Relaxed structures: Cs2SrZn2Se4

Films of Cs2SrZn2Se4 were cut with (010) or (110) faces. Each has the bulk's composition, and bare surfaces. Indices refer to the conventional cell of the ordered crystal (C2/m). The in-plane lattice was held at the bulk's, and all atoms relaxed.

Cs2SrZn2Se4 (C2/m), relaxed in HSE06 (VASP):
{"group": "C2/m", "cell": {"a": 16.59, "b": 4.293, "c": 8.541, "beta": 109.88}, "sites": [["Cs", "4i", 0.1286, 0, 0.5457], ["Se", "4i", 0.0292, 0.5, 0.7685], ["Se", "4i", 0.2061, 0, 0.1499], ["Sr", "2a", 0, 0, 0], ["Zn", "4i", 0.1723, 0.5, 0.9696]]}

Cs2SrZn2Se4 (C2/m), relaxed in PBEsol (Quantum ESPRESSO):
{"group": "C2/m", "cell": {"a": 16.259, "b": 4.217, "c": 8.364, "beta": 109.78}, "sites": [["Cs", "4i", 0.1296, 0, 0.5465], ["Se", "4i", 0.0273, 0.5, 0.7624], ["Se", "4i", 0.2061, 0, 0.1532], ["Sr", "2a", 0, 0, 0], ["Zn", "4i", 0.1713, 0.5, 0.9695]]}

The (010) surface of Cs2SrZn2Se4 (C2/m), 8.5 Å film, relaxed in HSE06 (VASP):
36
Lattice="15.8722 0.0096 0 -1.5687 8.3959 0 0 0 19.3413" pbc="T T F"
Se 0.203 2.219 6.26
Se 14.1 6.186 6.26
Se 4.181 3.758 6.557
Se 10.123 4.647 6.557
Cs 10.089 0.824 6.673
Cs 4.215 7.582 6.673
Zn 2.41 2.117 6.811
Sr 7.152 4.203 6.807
Zn 11.894 6.289 6.811
Cs 13.313 3.345 8.224
Cs 0.991 5.06 8.224
Sr 0 0 8.252
Se 3.21 0.498 8.604
Se 11.094 7.908 8.604
Se 7.158 1.942 8.652
Zn 4.796 2.546 8.656
Zn 9.508 5.86 8.656
Se 7.146 6.464 8.652
Zn 2.356 1.657 10.685
Se -0.006 2.261 10.689
Se 3.942 3.705 10.737
Se 10.362 4.7 10.737
Se 14.309 6.144 10.689
Zn 11.948 6.748 10.685
Cs 9.711 0.867 11.117
Sr 7.152 4.203 11.089
Cs 4.592 7.538 11.117
Sr 0 0 12.534
Zn 4.742 2.086 12.53
Zn 9.562 6.319 12.53
Cs 12.935 3.389 12.668
Cs 1.368 5.017 12.668
Se 2.971 0.444 12.785
Se 11.332 7.961 12.785
Se 6.949 1.983 13.081
Se 7.355 6.422 13.081

The (010) surface of Cs2SrZn2Se4 (C2/m), 8.5 Å film, relaxed in PBEsol (Quantum ESPRESSO):
36
Lattice="15.5643 0.0054 0 -1.5404 8.2205 0 0 0 19.3413" pbc="T T F"
Se 0.126 2.202 6.354
Se 13.898 6.024 6.354
Se 4.068 3.68 6.562
Se 9.956 4.546 6.562
Cs 9.937 0.796 6.668
Cs 4.087 7.43 6.668
Sr 7.012 4.113 6.787
Zn 2.321 2.052 6.886
Zn 11.703 6.174 6.886
Sr 0 0 8.335
Cs 13.02 3.296 8.351
Cs 1.004 4.93 8.351
Se 3.146 0.455 8.649
Se 7.045 1.871 8.62
Zn 4.705 2.494 8.638
Zn 9.319 5.732 8.638
Se 6.979 6.354 8.62
Se 10.877 7.77 8.649
Zn 2.307 1.619 10.703
Se -0.033 2.241 10.721
Se 3.865 3.657 10.693
Se 10.158 4.568 10.693
Se 14.057 5.984 10.721
Zn 11.717 6.607 10.703
Cs 9.556 0.823 10.99
Sr 7.012 4.113 11.006
Cs 4.468 7.403 10.99
Zn 4.691 2.061 12.455
Zn 9.333 6.165 12.455
Sr 0 0 12.555
Cs 12.64 3.322 12.673
Cs 1.384 4.903 12.673
Se 2.944 0.433 12.78
Se 11.08 7.793 12.78
Se 6.886 1.911 12.988
Se 7.137 6.315 12.988

The (010) surface of Cs2SrZn2Se4 (C2/m), 8.5 Å film, relaxed in r2SCAN (VASP):
36
Lattice="15.804 -0.0269 0 -1.5812 8.3773 0 0 0 19.3413" pbc="T T F"
Se 0.176 2.219 6.291
Se 14.047 6.131 6.291
Se 4.138 3.707 6.542
Se 10.085 4.643 6.542
Cs 10.092 0.8 6.62
Cs 4.131 7.551 6.62
Zn 2.369 2.091 6.845
Sr 7.111 4.175 6.771
Zn 11.854 6.259 6.845
Sr 0 0 8.298
Cs 13.217 3.311 8.297
Cs 1.006 5.039 8.297
Se 3.182 0.485 8.637
Se 7.126 1.908 8.619
Zn 4.773 2.514 8.635
Zn 9.45 5.837 8.635
Se 7.097 6.443 8.619
Se 11.041 7.866 8.637
Zn 2.339 1.662 10.706
Se -0.014 2.267 10.722
Se 3.93 3.69 10.704
Se 10.293 4.66 10.704
Se 14.237 6.083 10.722
Zn 11.884 6.689 10.706
Cs 9.699 0.837 11.045
Sr 7.111 4.175 11.043
Cs 4.524 7.513 11.045
Zn 4.742 2.084 12.497
Zn 9.481 6.267 12.497
Sr 0 0 12.571
Cs 12.824 3.349 12.722
Cs 1.399 5.002 12.722
Se 2.973 0.468 12.799
Se 11.249 7.883 12.799
Se 6.936 1.956 13.05
Se 7.287 6.394 13.05

The (110) surface of Cs2SrZn2Se4 (C2/m), 12.2 Å film, relaxed in HSE06 (VASP):
27
Lattice="8.5412 -0.0061 0 -2.812 8.0939 0 0 0 25.0021" pbc="T T F"
Se 2.487 0.282 6.4
Cs 4.196 3.285 7.237
Zn -0.816 6.361 7.402
Se 0.516 4.39 7.733
Sr 0.459 1.316 8.351
Se 5.839 6.248 9.117
Cs 2.091 7.375 9.122
Zn -0.961 4.366 9.712
Se 6.573 2.194 10.057
Se 2.291 1.294 10.697
Zn -1.516 7.232 11.163
Cs 4.03 4.212 11.685
Se 0.186 5.408 11.776
Sr -0.002 2.286 12.501
Se 5.54 7.252 13.226
Cs 4.508 0.354 13.317
Zn -1.299 5.435 13.839
Se 6.247 3.272 14.305
Se 1.965 2.373 14.945
Zn 0.958 0.206 15.29
Cs 3.635 5.285 15.88
Se -0.113 6.412 15.885
Sr -0.462 3.256 16.651
Se 8.022 0.177 17.269
Zn -2 6.305 17.601
Cs 4.341 1.282 17.765
Se 6.051 4.284 18.602

The (110) surface of Cs2SrZn2Se4 (C2/m), 12.2 Å film, relaxed in PBEsol (Quantum ESPRESSO):
27
Lattice="8.3636 -0.0017 0 -2.7495 7.9354 0 0 0 25.0021" pbc="T T F"
Se 2.397 0.23 6.484
Cs 4.021 3.159 7.476
Zn -0.885 6.188 7.501
Se 0.434 4.224 7.787
Sr 0.348 1.215 8.4
Se 5.628 6.08 9.21
Cs 1.988 7.155 9.152
Zn -0.98 4.226 9.782
Se 6.346 2.093 10.166
Se 2.244 1.286 10.662
Zn -1.5 7.094 11.172
Cs 3.92 4.137 11.787
Se 0.197 5.297 11.771
Sr 0 2.242 12.501
Cs 4.443 0.345 13.215
Se 5.416 7.12 13.231
Zn -1.251 5.325 13.83
Se 6.118 3.195 14.34
Se 2.016 2.389 14.836
Zn 0.979 0.258 15.22
Se -0.015 6.338 15.792
Cs 3.625 5.263 15.85
Sr -0.349 3.268 16.602
Se 7.928 0.258 17.215
Cs 4.341 1.323 17.526
Zn -1.866 6.231 17.501
Se 5.966 4.252 18.518

The (110) surface of Cs2SrZn2Se4 (C2/m), 12.2 Å film, relaxed in r2SCAN (VASP):
27
Lattice="8.5252 0.0091 0 -2.7923 8.0492 0 0 0 25.0021" pbc="T T F"
Se 2.469 0.223 6.42
Cs 4.176 3.247 7.31
Zn -0.838 6.297 7.459
Se 0.477 4.322 7.758
Sr 0.419 1.265 8.351
Cs 2.093 7.28 9.142
Se 5.815 6.201 9.162
Zn -0.971 4.299 9.746
Se 6.528 2.164 10.1
Se 2.287 1.286 10.675
Zn -1.5 7.199 11.166
Cs 3.99 4.211 11.727
Se 0.184 5.372 11.774
Sr 0.002 2.275 12.501
Se 5.553 7.236 13.228
Cs 4.54 0.349 13.275
Zn -1.287 5.4 13.836
Se 6.243 3.273 14.327
Se 2.002 2.395 14.902
Zn 0.976 0.251 15.256
Se -0.078 6.408 15.84
Cs 3.645 5.328 15.86
Sr -0.414 3.285 16.651
Se 8.053 0.238 17.244
Zn -1.95 6.302 17.543
Cs 4.354 1.312 17.692
Se 6.061 4.336 18.582
